Zr2NiCu (P21/m)

The starting structure is a calculated one from the Alexandria database (agm005629770).

We optimised the atoms and lattice with plane-wave r2SCAN in our DFT code, keeping the symmetry. We then ran the hybrid HSE06 (our DFT code) and the hybrid HSEsol+SOC (our DFT code) on the result. For comparison we relaxed it with PBEsol (our DFT code).

Computing times, on virtual CPUs of a shared Intel Xeon server
Method | k-points | One run
r2SCAN (our DFT code) | 8×9×7 | 2.7 min on 2 CPUs
r2SCAN (VASP) | 8×9×7 | not given
PBEsol (our DFT code) | 8×9×7 | 2.5 min on 1 CPU
r2SCAN (our DFT code, second run) | 8×9×7 | 2.5 min on 1 CPU
HSE06 (our DFT code) | 8×9×7 | 4 min on 12 CPUs
HSEsol+SOC (our DFT code) | 8×9×7 | 13 min on 16 CPUs
One run is the wall time to compute the 8-atom cell from scratch, at fixed geometry with those k-points, plus any analysis of its bands, orbitals and charges, which differs between methods.

The properties listed below are for a state with no moment on Ni. HSE06 tends to make a metal's bands too wide and its moments too large, so a GGA is often nearer to measurement. HSEsol+SOC tends to make a metal's bands too wide and its moments too large, so a GGA is often nearer to measurement. HSEsol is HSE06's screened hybrid on PBEsol in place of PBE. The density of states is a broadened average over interpolated bands, and can be 20% or more from the value at the Fermi level itself.

The crystal is monoclinic, P21/m (No. 11), with a = 5.471 Å, b = 4.172 Å, c = 6.510 Å, β = 113.7°. Its sites are Ni 2e (0.841, 1/4, 0.198); Cu 2e (0.376, 1/4, 0.708); Zr 2e (0.180, 3/4, 0.417), 2e (0.285, 1/4, 0.083).

At 0 K, PBEsol finds no imaginary vibration at the zone centre.

Property | Method and value
Formation energy (eV/atom) | r2SCAN gives −0.302, PBEsol gives −0.306
Volume per atom (Å³) | r2SCAN gives 17.01, PBEsol gives 16.58
Bulk modulus (GPa) | PBEsol gives 135
Density of states at E_F (states/eV per atom) | r2SCAN gives 0.70, HSE06 gives 0.48, PBEsol gives 0.84, HSEsol+SOC gives 0.48
Shear modulus (GPa) | PBEsol gives 43
Debye temperature from elasticity (K) | PBEsol gives 314
Highest phonon at Γ (cm⁻¹) | PBEsol gives 220

It has no band gap in r2SCAN. It has none in HSE06 or HSEsol+SOC either. The machine-learned potential SevenNet-l3i5 has no result, as it relaxes the parent to another structure. The force field EAM has no result, as it relaxes the parent to another structure.